KCaCoF6 (P1)

The starting structure is that of NaCaAlF6 (P321), with Al replaced by Co, and Na replaced by K.

Method
VASP relaxed the atoms and the lattice in PBE+U, with PBE PAW potentials (F, K_sv, Ca_pv, Co), a 520 eV cutoff, Gaussian smearing of 0.05 eV, U = 3.32 eV on Co d and 3×3×4 k-points along the computed cell's own vectors. r2SCAN was run once at that geometry, with no U, from the same starting spins. The spins are collinear and spin–orbit coupling is left out, so no moment has an orbital part. An atom's moment is the part within a sphere round it, so the atoms' moments needn't add up to the cell's. In a test, such moments on V to Ni lay typically 0.2 to 0.4 μB from measured ordered moments. In a test, a search of spin orders like the one below ended with antiparallel spins for three in four known antiferromagnets, and with parallel ones for seven in eight ferromagnets.

Computing times, on virtual CPUs of a shared server
Method | k-points | Work | Runs | Total CPU time
PBE+U (VASP) | 3×3×4 | 1 cell of 27 atoms, relaxed | 28 | 62 h
r2SCAN (VASP) | 3×3×4 | 1 cell of 27 atoms, fixed geometry | 1 | 35 h
A total includes any relaxation, mostly from another method's geometry, and further runs for band edges, spin states, other properties or references, whose cells and meshes can differ.

The relaxed crystal lies within 0.1 Å of the higher symmetry C2. In a test of crystals so near a higher symmetry, about one in twenty had stopped over 1 meV per atom short of its minimum. The PBE+U formation energy is against the pure elements, each relaxed by the same method but with no U on Co. It includes the fitted corrections of Wang et al. (2021) that the Materials Project uses: −0.462 eV for each F and −1.638 eV for each Co. In a test on known compounds, such values lay typically 0.05 eV per atom from measured enthalpies, and over 0.18 in one case of ten. It doesn't show whether the crystal is stable against other compounds.

Structure
The crystal is triclinic (P1). Its 27-atom cell in extended XYZ format, in Å:
27
Lattice="9.6454 -0.0323 -0.0037 -4.8506 8.3187 0.0039 -0.002 0.0013 5.353" pbc="T T T"
F 6.312 2.246 1.502
F 4.507 4.24 1.555
F 3.633 1.723 1.51
F 1.446 6.017 3.804
F -0.307 4.022 3.81
F -1.205 6.582 3.841
F 1.331 4.732 1.442
F -0.033 7.086 1.474
F -1.384 4.796 1.484
F 8.372 1.003 4.307
F 4.476 6.702 4.26
F 1.514 0.547 4.27
F 3.569 7.201 1.076
F -0.284 1.576 1.067
F -3.335 7.721 1.03
F 3.44 3.512 3.896
F 4.844 1.212 3.838
F 6.175 3.525 3.887
K -3.433 5.915 2.711
K 6.866 -0.018 2.638
K 1.41 2.421 2.663
Ca 3.018 5.213 5.343
Ca -1.765 3.071 0.006
Ca 3.525 0.006 5.336
Co 4.833 2.752 2.694
Co -0.016 5.554 2.646
Co 4.782 8.277 5.346

Spin moments in μB, in the same order of atoms:
PBE+U: 0.10 0.13 0.09 0.12 0.11 0.09 0.09 0.12 0.11 0.11 0.11 0.10 0.10 0.11 0.11 0.09 0.12 0.10 0.00 0.00 0.00 0.02 0.02 0.02 3.27 3.27 3.26
r2SCAN: 0.10 0.15 0.10 0.13 0.12 0.10 0.09 0.13 0.11 0.12 0.12 0.11 0.11 0.12 0.12 0.09 0.13 0.11 0.00 0.00 0.00 0.02 0.02 0.02 3.24 3.24 3.22

Results
Property | Method and value
Net spin moment of the 27-atom cell | PBE+U gives 12.00 μB, r2SCAN gives 12.00 μB
Formation energy | PBE+U gives −3.080 eV/atom
Volume | PBE+U gives 15.88 Å³ per atom

In PBE+U the state given has parallel spins, and a gap at the computed k-points. Its spins started with sizes of 4 μB on Co. The crystal was first relaxed from a start with parallel spins, and two other patterns of signs were then tried at that geometry. The first state was taken further. The nearest other had antiparallel spins that don't cancel, with a net moment of 4.00 μB for this cell, and lay within 1 meV per atom of Co of it, above or below. So small a difference leaves the true order open. The same was done from low starting moments on Co, which ended 58 meV per atom higher, with no moment on Co. While the symmetry was kept, the lowest of these states had partly filled d levels and no gap. So it was relaxed again with no symmetry, which lets the d orbitals fill otherwise. That lowered it by 43 meV per atom, and gave the structure and values here. The orders weren't compared again. Any distortions of under 0.02 Å were then averaged out. The crystal started in the space group P321 and ended in P1. That change may belong to this one state at 0 K, and need not be seen in a sample.